Relaxed structures: PtO2

In PtO2, every O atom was replaced by S, Se or Te. Each began in the structure of PtO2, and the atoms and the lattice relaxed within its symmetry.

PtO2 (P-3m1), relaxed in LDA (SIESTA):
{"group": "P-3m1", "cell": {"a": 3.115, "c": 3.815}, "sites": [["O", "2d", "1/3", "2/3", 0.2407], ["Pt", "1a", 0, 0, 0]]}

PtTe2 (P-3m1), relaxed in r2SCAN+rVV10 (VASP):
{"group": "P-3m1", "cell": {"a": 4.046, "c": 5.302}, "sites": [["Pt", "1a", 0, 0, 0], ["Te", "2d", "1/3", "2/3", 0.257]]}
